MnNi2P (Fm-3m)

MnNi2P was built from MnNi2Sb (Fm-3m) by replacing Sb by P.

The geometry is from PBEsol (420 eV cutoff) under symmetry constraints. Values from the machine-learned potential MACE-MPA-0 and r2SCAN follow a separate relaxation.

Computing times, on virtual CPUs of a shared Intel Xeon (Granite Rapids) server
Method | k-points | One run
PBEsol | 10×10×10 | 28 s on 1 CPU
r2SCAN | 10×10×10 | 76 s on 1 CPU
MACE-MPA-0 | n/a | under 1 s on 1 CPU
One run is the wall time to compute the 4-atom cell from scratch, at fixed geometry with those k-points, plus any analysis of its bands, orbitals and charges, which differs between methods.

A machine-learned potential finds that this structure, once disturbed, distorts and gains at least 266 meV per atom. The density of states is a broadened average over interpolated bands, and can be 20% or more from the value at the Fermi level itself. PBEsol: This metal's shear constants change too much with the k-mesh or smearing to give. The formation energy's elemental references include antiferromagnetic fcc Mn and orthorhombic P. The Fermi velocity is from interpolated bands, which at times puts it 10 to 20% too low. Bulk MnNi2P was computed with parallel spins. At its relaxed geometry under PBEsol, the lower of two antiparallel starts ends about 50 meV per magnetic atom higher, and no other order was tried.

Formation energy (eV/atom): PBEsol gives −0.208, MACE-MPA-0 gives −0.174
Spin moment per atom (μB): PBEsol gives 0.95, r2SCAN gives 1.06
Volume per atom (Å³): PBEsol gives 10.99, MACE-MPA-0 gives 11.74, r2SCAN gives 11.31
Density of states at E_F (states/eV per atom): PBEsol gives 0.60, r2SCAN gives 0.49
Highest phonon at Γ (cm⁻¹): PBEsol gives 254, MACE-MPA-0 gives 254
Mean Fermi velocity (10⁵ m/s): PBEsol gives 3.9, r2SCAN gives 4.2

It has no band gap in PBEsol, and the states at the Fermi level are mainly Ni d and Mn d.

At 0 K, PBEsol finds it unstable against strain.

The crystal is cubic (Fm-3m). Its primitive cell in extended XYZ format, in Å:
4
Lattice="0 2.8015 2.8015 2.8015 0 2.8015 2.8015 2.8015 0" pbc="T T T"
Mn 0 0 0
Ni 1.401 1.401 1.401
Ni 4.202 4.202 4.202
P 2.802 2.802 2.802